Cs2PbF6 (Fm-3m)

Cs2PbF6 was modelled from Cs2GeF6 (Fm-3m) by replacing Ge by Pb.

Method
The geometry is from PBE (VASP, 520 eV cutoff) under symmetry constraints. Single-point runs followed with the hybrid HSE06@PBE (GPAW) and LAK (VASP). Values from the machine-learned potential PET-MAD-S 1.6 follow a separate relaxation.

Computing times, on virtual CPUs of a shared server
Method | k-points | One run
PBE (VASP) | 5×5×5 | not given
LAK (VASP) | 5×5×5 | not given
HSE06@PBE (GPAW) | 3×3×3 | 2.5 min on 2 CPUs
PET-MAD-S 1.6 | n/a | under 1 s on 1 CPU
One run is the wall time to compute the 9-atom cell from scratch, at fixed geometry with those k-points, plus any analysis of its bands, orbitals and charges, which differs between methods.

A machine-learned potential finds that this structure, once disturbed, distorts and gains at least 7 meV per atom. Spin-orbit coupling is left out of the properties listed below, though the crystal holds Pb.

Structure
The crystal is cubic (Fm-3m). Its primitive cell in fractional coordinates:
a, b, c = 6.709, 6.709, 6.709 Å; α, β, γ = 60°, 60°, 60°
F 0.7779 0.7779 0.2221
F 0.7779 0.2221 0.7779
F 0.2221 0.7779 0.2221
F 0.2221 0.2221 0.7779
F 0.2221 0.7779 0.7779
F 0.7779 0.2221 0.2221
Pb 0 0 0
Cs 0.75 0.75 0.75
Cs 0.25 0.25 0.25

Pb has 6 F at 2.11 Å.

Properties
Property | Method and value
Band gap (eV) | PBE gives 3.74, HSE06@PBE gives 5.57, LAK gives 4.38
Formation energy (eV/atom) | PBE gives −2.424, PET-MAD-S 1.6 gives −2.656
Volume per atom (Å³) | PBE gives 23.73, PET-MAD-S 1.6 gives 22.28
Mean static permittivity | PBE gives 8.4
Bulk modulus (GPa) | PBE gives 12, PET-MAD-S 1.6 gives 15
Harmonic-mean electron mass (m_e) | PBE gives 1.259

In PBE the gap is direct; the valence edge is mainly F p; the conduction edge is mainly F p and Pb s.

Stability
At 0 K, PBE finds it unstable, with imaginary vibration at the zone centre (down to 26i cm⁻¹), though local-orbital PBE+D3 in the program SIESTA finds no imaginary vibration at the zone centre.